Relaxed structures: Li3PSe4

Films of Li3PSe4 with (100) faces were cut to different thicknesses. Each has the bulk's composition, and bare surfaces. Indices refer to the conventional cell of the ordered crystal (I-42m). The in-plane lattice was held at the bulk's, and all atoms relaxed.

The (100) surface of Li3PSe4 (I-42m), 6.0 Å film, relaxed in PBE (GPAW):
16
Lattice="10.5984 0 0 0 5.9632 0 0 0 18.5688" pbc="T T F"
Se 3.912 1.921 6.666
Se 6.686 4.043 6.666
Li 7.446 0.007 7.992
Li 0 2.982 7.968
P 5.299 2.982 7.985
Li 3.153 5.957 7.992
Se 1.259 1.221 9.09
Se 9.34 4.743 9.09
Se 6.558 1.761 9.479
Se 4.04 4.202 9.479
P 0 0 10.584
Li 5.299 0 10.601
Li 2.147 2.975 10.577
Li 8.452 2.988 10.577
Se 9.212 1.061 11.903
Se 1.387 4.902 11.903

The (100) surface of Li3PSe4 (I-42m), 8.9 Å film, relaxed in PBE (GPAW):
24
Lattice="10.5984 0 0 0 5.9632 0 0 0 21.5504" pbc="T T F"
Se 3.821 2.024 6.429
Se 6.778 3.94 6.429
P 5.299 2.982 7.739
Li 3.147 0.109 7.765
Li 7.452 5.854 7.765
Li 0 2.982 8.419
Se 6.491 1.635 9.135
Se 4.107 4.329 9.135
Se 1.361 1.208 9.43
Se 9.237 4.756 9.43
P 0 0 10.775
Li 5.299 0 10.775
Li 2.777 2.982 10.775
Li 7.822 2.982 10.775
Se 9.237 1.208 12.121
Se 1.361 4.756 12.121
Se 4.107 1.635 12.415
Se 6.491 4.329 12.415
Li 0 2.982 13.131
Li 7.452 0.109 13.785
P 5.299 2.982 13.812
Li 3.147 5.854 13.785
Se 6.778 2.024 15.122
Se 3.821 3.94 15.122

The (100) surface of Li3PSe4 (I-42m), 11.9 Å film, relaxed in PBE (GPAW):
32
Lattice="10.5984 0 0 0 5.9632 0 0 0 24.532" pbc="T T F"
Se 3.76 2.101 6.602
Se 6.838 3.862 6.602
Li 3.202 0.002 7.74
Li 7.397 5.961 7.74
P 5.299 2.982 7.912
Li 0 2.982 8.47
Se 1.401 1.147 9.27
Se 6.429 1.595 9.296
Se 4.169 4.368 9.296
Se 9.197 4.817 9.27
P 0 0 10.649
Li 2.755 2.858 10.692
Li 7.843 3.105 10.692
Li 5.299 0 11.004
Se 9.307 1.336 11.904
Se 1.292 4.627 11.904
Se 4.007 1.646 12.628
Se 6.591 4.318 12.628
Li 0 2.982 13.528
Li 8.054 0.124 13.84
Li 2.544 5.839 13.84
P 5.299 2.982 13.883
Se 1.13 1.387 15.236
Se 9.468 4.577 15.236
Se 6.7 1.835 15.262
Se 3.898 4.128 15.262
Li 5.299 0 16.062
P 0 0 16.62
Li 2.097 2.983 16.792
Li 8.501 2.98 16.792
Se 9.059 0.88 17.93
Se 1.539 5.083 17.93

The (100) surface of Li3PSe4 (I-42m), 14.9 Å film, relaxed in PBE (GPAW):
40
Lattice="10.5984 0 0 0 5.9632 0 0 0 27.5135" pbc="T T F"
Se 3.759 2.104 6.572
Se 6.839 3.859 6.572
Li 3.189 0.017 7.716
Li 7.41 5.946 7.716
P 5.299 2.982 7.882
Li 0 2.982 8.507
Se 1.402 1.135 9.316
Se 6.431 1.583 9.254
Se 4.168 4.381 9.254
Se 9.196 4.828 9.316
P 0 0 10.704
Li 2.709 2.937 10.669
Li 7.889 3.026 10.669
Li 5.299 0 10.972
Se 9.353 1.351 11.985
Se 1.245 4.612 11.985
Se 3.966 1.692 12.5
Se 6.632 4.271 12.5
Li 2.538 0 13.757
Li 8.06 0 13.757
Li 0 2.982 13.757
P 5.299 2.982 13.757
Se 6.632 1.692 15.014
Se 3.966 4.271 15.014
Se 1.245 1.351 15.528
Se 9.353 4.612 15.528
Li 5.299 0 16.542
P 0 0 16.81
Li 7.889 2.937 16.845
Li 2.709 3.026 16.845
Se 9.196 1.135 18.198
Se 1.402 4.828 18.198
Se 4.168 1.583 18.259
Se 6.431 4.381 18.259
Li 0 2.982 19.007
P 5.299 2.982 19.631
Li 7.41 0.017 19.797
Li 3.189 5.946 19.797
Se 6.839 2.104 20.941
Se 3.759 3.859 20.941
